Tetragonal CaZn5O6 from first principles

CaZn5O6 was modelled from MgZn5O6 (P-4m2; itself made from ZnO by substitution) by replacing Mg by Ca.

How was it computed?
We optimised the atoms and lattice with plane-wave PBE in VASP, keeping the symmetry. We then ran the hybrid HSE06@PBE (GPAW) on the result. For comparison we relaxed it with the machine-learned potential SevenNet-l3i5.

Computing times, on virtual CPUs of a shared server
Method | k-points | One run
PBE (VASP) | 10×10×3 | not given
HSE06@PBE (GPAW) | 6×6×2 | 8.4 min on 8 CPUs
SevenNet-l3i5 | n/a | 1.6 s on 1 CPU
One run is the wall time to compute the 12-atom cell from scratch, at fixed geometry with those k-points, plus any analysis of its bands, orbitals and charges, which differs between methods.

In PBE, the valence edge lies off the points of symmetry and was only roughly located, which at times puts the hole mass 10% or more off.

Where are the atoms?
The crystal is tetragonal (P-4m2). Its primitive cell in extended XYZ format, in Å:
12
Lattice="3.3673 0 0 0 0 -3.3673 0 13.9514 0" pbc="T T T"
O 0 10.636 -1.684
O 1.684 12.845 0
O 0 1.106 -1.684
O 1.684 3.315 0
O 0 5.541 -1.684
O 1.684 8.41 0
Ca 1.684 6.976 -1.684
Zn 0 9.531 0
Zn 1.684 11.739 -1.684
Zn 0 0 0
Zn 1.684 2.212 -1.684
Zn 0 4.42 0

Ca has 4 O at 2.21 Å; Zn has 4 O at 2.01 to 2.02 Å.

What is known of its stability?
At 0 K, SevenNet-l3i5 finds no imaginary vibration in a supercell of 48 atoms.

What does the calculation predict?
Band gap (eV): PBE gives 0.97, HSE06@PBE gives 2.66
Formation energy (eV/atom): PBE gives −1.635, SevenNet-l3i5 gives −1.634
Volume per atom (Å³): PBE gives 13.18, SevenNet-l3i5 gives 13.19
Bulk modulus (GPa): SevenNet-l3i5 gives 118
Harmonic-mean electron mass (m_e): PBE gives 0.203
Harmonic-mean hole mass (m_e): PBE gives 1.71

In PBE the gap is nearly direct; the valence edge is mainly O p and Zn d; the conduction edge is mainly Zn s and O s.